Relaxed structures: BaPtP

A uniaxial stress strained BaPtP along [111]. Positive strain is tensile. Indices refer to the conventional cell of the ordered crystal (P213). The atoms and the rest of the lattice relaxed, so that the only stress is the imposed one.

BaPtP (P213), relaxed in PBEsol (GPAW):
{"group": "P2_13", "cell": {"a": 6.524}, "sites": [["Ba", "4a", 0.1397, 0.1397, 0.1397], ["P", "4a", 0.0833, 0.5833, 0.9167], ["Pt", "4a", 0.1511, 0.3489, 0.6511]]}

BaPtP (P213), -3% uniaxial strain along [111], relaxed in PBEsol (GPAW):
{"group": "R3", "cell": {"a": 9.316, "c": 10.961}, "sites": [["Ba", "3a", 0, 0, 0.1375], ["Ba", "9b", 0.0201, 0.7587, 0.6195], ["P", "3a", 0, 0, 0.4189], ["P", "9b", 0.0551, 0.275, 0.8609], ["Pt", "3a", 0, 0, 0.8471], ["Pt", "9b", 0.1021, 0.4016, 0.0518]]}

BaPtP (P213), -1.5% uniaxial strain along [111], relaxed in PBEsol (GPAW):
{"group": "R3", "cell": {"a": 9.269, "c": 11.131}, "sites": [["Ba", "3a", 0, 0, 0.1385], ["Ba", "9b", 0.0199, 0.7593, 0.6198], ["P", "3a", 0, 0, 0.4177], ["P", "9b", 0.0554, 0.2764, 0.861], ["Pt", "3a", 0, 0, 0.8481], ["Pt", "9b", 0.1014, 0.4004, 0.0511]]}

BaPtP (P213), +1.5% uniaxial strain along [111], relaxed in PBEsol (GPAW):
{"group": "R3", "cell": {"a": 9.185, "c": 11.47}, "sites": [["Ba", "3a", 0, 0, 0.141], ["Ba", "9b", 0.0193, 0.7601, 0.6203], ["P", "3a", 0, 0, 0.4158], ["P", "9b", 0.0544, 0.4433, 0.5279], ["Pt", "3a", 0, 0, 0.8496], ["Pt", "9b", 0.1, 0.3981, 0.0497]]}

BaPtP (P213), +3% uniaxial strain along [111], relaxed in PBEsol (GPAW):
{"group": "R3", "cell": {"a": 9.146, "c": 11.639}, "sites": [["Ba", "3a", 0, 0, 0.1425], ["Ba", "9b", 0.0189, 0.7602, 0.6205], ["P", "3a", 0, 0, 0.4151], ["P", "9b", 0.0533, 0.4422, 0.5279], ["Pt", "3a", 0, 0, 0.8501], ["Pt", "9b", 0.0993, 0.397, 0.049]]}

BaPtP (P213), +3% uniaxial strain along [111], relaxed in r2SCAN (VASP):
{"group": "R3", "cell": {"a": 9.21, "c": 11.716}, "sites": [["Ba", "3a", 0, 0, 0.1407], ["Ba", "9b", 0.0168, 0.7589, 0.621], ["P", "3a", 0, 0, 0.4141], ["P", "9b", 0.0541, 0.2792, 0.8616], ["Pt", "3a", 0, 0, 0.8507], ["Pt", "9b", 0.0988, 0.3975, 0.0489]]}

BaPtP (P213), +3% uniaxial strain along [111], other dimensions held, relaxed in PBEsol (GPAW):
{"group": "R3", "cell": {"a": 9.227, "c": 11.639}, "sites": [["Ba", "3a", 0, 0, 0.1422], ["Ba", "9b", 0.0196, 0.7602, 0.6203], ["P", "3a", 0, 0, 0.4146], ["P", "9b", 0.0543, 0.4422, 0.5281], ["Pt", "3a", 0, 0, 0.8503], ["Pt", "9b", 0.0993, 0.3979, 0.0492]]}
